Relaxed structures: SnGe11

One point defect at a time was put into SnGe11: Ge vacancy (site 2 of 5); Ge vacancy (site 4 of 5); Ge vacancy (site 5 of 5). The perfect cell has 24 atoms. Its lattice was held, and the atoms relaxed.

SnGe11 (C222), relaxed in LDA (CP2K):
{"group": "C222", "cell": {"a": 5.666, "b": 16.988, "c": 5.664}, "sites": [["Ge", "2c", 0, 0.5, 0.5], ["Ge", "4g", 0, 0.3328, 0], ["Ge", "4h", 0, 0.1695, 0.5], ["Ge", "4k", 0.25, 0.25, 0.2439], ["Ge", "8l", 0.2406, 0.4131, 0.7389], ["Sn", "2a", 0, 0, 0]]}

A neutral Ge vacancy (site 2 of 5) in SnGe11 (C222), 24-atom cell, relaxed in r2SCAN (our DFT code):
23
Lattice="5.7524 0 -5.7546 -5.7525 0 -5.7547 -2.8762 8.6261 0" pbc="T T T"
Ge -1.396 4.441 -10.116
Sn -2.948 8.544 -8.751
Ge -2.847 2.971 -8.702
Ge 0.001 5.823 -8.629
Ge -4.313 4.325 -7.251
Ge -1.499 1.505 -7.211
Ge 1.359 4.373 -7.168
Ge -1.417 7.177 -7.135
Ge -5.742 2.947 -5.763
Ge -2.875 5.709 -5.757
Ge -5.755 8.623 -5.772
Ge -0.024 2.896 -5.735
Ge 0.019 8.602 -5.728
Ge 1.441 6.914 -4.576
Ge -4.26 1.513 -4.355
Ge -4.318 7.18 -4.362
Ge 1.507 1.489 -4.34
Ge -1.457 4.308 -4.259
Ge -0.001 5.769 -2.889
Ge -2.909 2.932 -2.814
Sn -2.8 8.573 -2.753
Ge -1.502 1.507 -1.357
Ge -1.41 6.947 -1.181

A neutral Ge vacancy (site 2 of 5) in SnGe11 (C222), 24-atom cell, relaxed in PBEsol (our DFT code):
23
Lattice="5.7552 0 -5.7536 -5.7475 0 -5.7459 -2.8757 8.6251 0.0019" pbc="T T T"
Ge -1.457 4.543 -10.219
Sn -2.967 8.509 -8.783
Ge -2.828 3.008 -8.737
Ge 0.005 5.78 -8.624
Ge -4.313 4.326 -7.261
Ge -1.498 1.512 -7.234
Ge -1.407 7.175 -7.143
Ge 1.432 4.468 -7.043
Ge -2.9 0.017 -5.771
Ge -5.748 2.97 -5.753
Ge -2.87 5.71 -5.752
Ge -0.01 2.882 -5.73
Ge 0.05 8.579 -5.716
Ge 1.507 6.797 -4.676
Ge -4.269 1.545 -4.328
Ge 1.518 1.461 -4.324
Ge -4.326 7.183 -4.349
Ge -1.445 4.3 -4.24
Ge 0.001 5.821 -2.886
Ge -2.919 2.961 -2.766
Sn -2.774 8.536 -2.708
Ge -1.493 1.505 -1.354
Ge -1.465 6.841 -1.069

A neutral Ge vacancy (site 2 of 5) in SnGe11 (C222), 24-atom cell, relaxed in LDA (CP2K):
23
Lattice="5.6655 0 -5.6635 -5.6655 0 -5.6635 -2.8328 8.4942 0" pbc="T T T"
Ge -1.432 4.45 -10.042
Ge -2.799 2.95 -8.596
Sn -2.912 8.39 -8.639
Ge -0.001 5.699 -8.494
Ge -1.475 1.485 -7.123
Ge -4.251 4.257 -7.148
Ge 1.398 4.385 -6.957
Ge -1.393 7.065 -7.036
Ge -2.851 0.014 -5.683
Ge -5.667 2.918 -5.673
Ge -2.832 5.623 -5.667
Ge -0.014 2.842 -5.645
Ge 0.036 8.451 -5.636
Ge 1.471 6.729 -4.574
Ge 1.49 1.441 -4.261
Ge -4.208 1.514 -4.268
Ge -4.261 7.074 -4.285
Ge -1.43 4.235 -4.182
Ge 0.001 5.712 -2.843
Ge -2.873 2.91 -2.736
Sn -2.748 8.419 -2.686
Ge -1.474 1.479 -1.337
Ge -1.434 6.772 -1.088

A neutral Ge vacancy (site 4 of 5) in SnGe11 (C222), 24-atom cell, relaxed in r2SCAN (our DFT code):
23
Lattice="5.7524 0 -5.7546 -5.7525 0 -5.7547 -2.8762 8.6261 0" pbc="T T T"
Ge -1.44 4.342 -10.018
Ge -2.882 2.863 -8.669
Ge -0.012 5.785 -8.592
Sn -2.894 8.569 -8.64
Ge -4.315 4.314 -7.254
Ge 1.438 4.313 -7.24
Ge -1.483 1.511 -7.137
Ge -1.277 7.197 -6.98
Ge -2.876 0 -5.759
Ge -5.775 2.916 -5.756
Ge -2.854 5.71 -5.755
Ge 0.032 2.901 -5.749
Ge 2.844 5.725 -5.749
Ge 1.638 1.418 -4.532
Ge 1.238 7.208 -4.534
Ge -4.267 1.5 -4.367
Ge -4.361 7.127 -4.366
Ge -1.436 4.284 -4.263
Sn 0.016 0.059 -2.884
Ge 0.006 5.765 -2.915
Ge -2.863 2.839 -2.836
Ge -1.394 7.116 -1.383
Ge -1.6 1.427 -1.223

A neutral Ge vacancy (site 4 of 5) in SnGe11 (C222), 24-atom cell, relaxed in PBEsol (our DFT code):
23
Lattice="5.7552 0 -5.7536 -5.7475 0 -5.7459 -2.8757 8.6251 0.0019" pbc="T T T"
Ge -1.442 4.371 -9.998
Ge -2.891 2.833 -8.695
Sn -2.885 8.483 -8.63
Ge -0.023 5.824 -8.548
Ge -4.308 4.312 -7.26
Ge -1.462 1.51 -7.152
Ge 1.442 4.311 -7.241
Ge 4.047 1.329 -6.839
Ge -1.158 7.296 -6.832
Ge -2.872 0.002 -5.756
Ge -5.801 2.922 -5.758
Ge -2.819 5.706 -5.759
Ge 0.064 2.873 -5.737
Ge 2.818 5.752 -5.74
Ge 1.749 1.32 -4.652
Ge 1.13 7.304 -4.653
Ge -4.285 1.507 -4.349
Ge -4.337 7.117 -4.347
Ge -1.425 4.254 -4.249
Sn 0.019 0.143 -2.882
Ge 0.023 5.793 -2.947
Ge -2.845 2.802 -2.797
Ge -1.408 7.112 -1.402

A neutral Ge vacancy (site 4 of 5) in SnGe11 (C222), 24-atom cell, relaxed in LDA (CP2K):
23
Lattice="5.6655 0 -5.6635 -5.6655 0 -5.6635 -2.8328 8.4942 0" pbc="T T T"
Ge -1.426 4.299 -9.852
Ge -2.846 2.797 -8.558
Sn -2.847 8.392 -8.502
Ge -0.022 5.724 -8.43
Ge -4.249 4.247 -7.155
Ge 1.416 4.247 -7.129
Ge -1.449 1.485 -7.04
Ge 4.016 1.33 -6.775
Ge -1.183 7.164 -6.774
Ge -2.833 0 -5.67
Ge 0.053 2.834 -5.657
Ge -5.71 2.875 -5.672
Ge -2.789 5.619 -5.672
Ge 2.78 5.66 -5.657
Ge 1.684 1.32 -4.539
Ge 1.148 7.174 -4.539
Ge -4.217 1.481 -4.288
Ge -4.282 7.013 -4.288
Ge -1.407 4.196 -4.188
Ge 0.013 5.697 -2.894
Sn 0.015 0.102 -2.839
Ge -2.811 2.77 -2.767
Ge -1.383 7.009 -1.376

A neutral Ge vacancy (site 5 of 5) in SnGe11 (C222), 24-atom cell, relaxed in r2SCAN (our DFT code):
23
Lattice="5.7524 0 -5.7546 -5.7525 0 -5.7547 -2.8762 8.6261 0" pbc="T T T"
Ge -1.368 4.403 -10.077
Ge -2.795 2.9 -8.664
Sn -2.712 8.514 -8.553
Ge -4.272 4.296 -7.233
Ge 1.233 4.527 -7.231
Ge -1.121 6.855 -7.176
Ge -1.42 1.466 -7.133
Ge -5.738 2.924 -5.769
Ge -2.853 5.72 -5.76
Ge 2.857 5.755 -5.762
Ge -0.002 8.587 -5.757
Ge -0.027 2.964 -5.739
Ge -5.73 8.617 -5.75
Ge -4.257 1.5 -4.376
Ge 1.487 1.508 -4.404
Ge -4.511 6.957 -4.36
Ge 1.418 7.16 -4.323
Ge -1.482 4.315 -4.245
Ge 0 5.743 -2.865
Sn -2.994 8.602 -2.943
Ge -3.002 2.989 -2.836
Ge -1.564 1.544 -1.37
Ge -1.414 7.178 -1.399

A neutral Ge vacancy (site 5 of 5) in SnGe11 (C222), 24-atom cell, relaxed in PBEsol (our DFT code):
23
Lattice="5.7552 0 -5.7536 -5.7475 0 -5.7459 -2.8757 8.6251 0.0019" pbc="T T T"
Ge -1.29 4.487 -9.982
Ge -2.77 2.893 -8.659
Sn -2.689 8.499 -8.533
Ge 1.196 4.585 -7.283
Ge -1.048 6.76 -7.262
Ge -4.255 4.292 -7.214
Ge -1.412 1.449 -7.109
Ge -0.014 2.986 -5.753
Ge 2.862 5.721 -5.755
Ge -2.847 5.773 -5.76
Ge -0.02 8.563 -5.793
Ge -5.748 2.947 -5.737
Ge -5.71 8.592 -5.702
Ge -4.256 1.503 -4.373
Ge 1.491 1.51 -4.419
Ge -1.485 4.323 -4.257
Ge -4.583 6.857 -4.262
Ge 1.421 7.162 -4.337
Sn -3.016 8.606 -2.952
Ge 0.004 5.747 -2.863
Ge -3.013 3.008 -2.835
Ge -1.573 1.568 -1.362
Ge -1.422 7.181 -1.388

A neutral Ge vacancy (site 5 of 5) in SnGe11 (C222), 24-atom cell, relaxed in LDA (CP2K):
23
Lattice="5.6655 0 -5.6635 -5.6655 0 -5.6635 -2.8328 8.4942 0" pbc="T T T"
Ge -1.292 4.398 -9.854
Ge -2.74 2.853 -8.528
Sn -2.67 8.379 -8.42
Ge 1.185 4.496 -7.165
Ge -4.2 4.229 -7.111
Ge -1.07 6.7 -7.128
Ge -1.398 1.429 -7.008
Ge -5.658 2.895 -5.66
Ge -0.019 2.932 -5.665
Ge 2.814 5.643 -5.67
Ge -2.81 5.666 -5.67
Ge -0.014 8.441 -5.691
Ge -5.637 8.465 -5.633
Ge -4.195 1.476 -4.307
Ge 1.464 1.485 -4.345
Ge 1.399 7.053 -4.266
Ge -1.46 4.253 -4.191
Ge -4.495 6.786 -4.219
Sn -2.96 8.475 -2.9
Ge -2.96 2.952 -2.797
Ge 0.002 5.657 -2.822
Ge -1.4 7.071 -1.373
Ge -1.543 1.534 -1.342
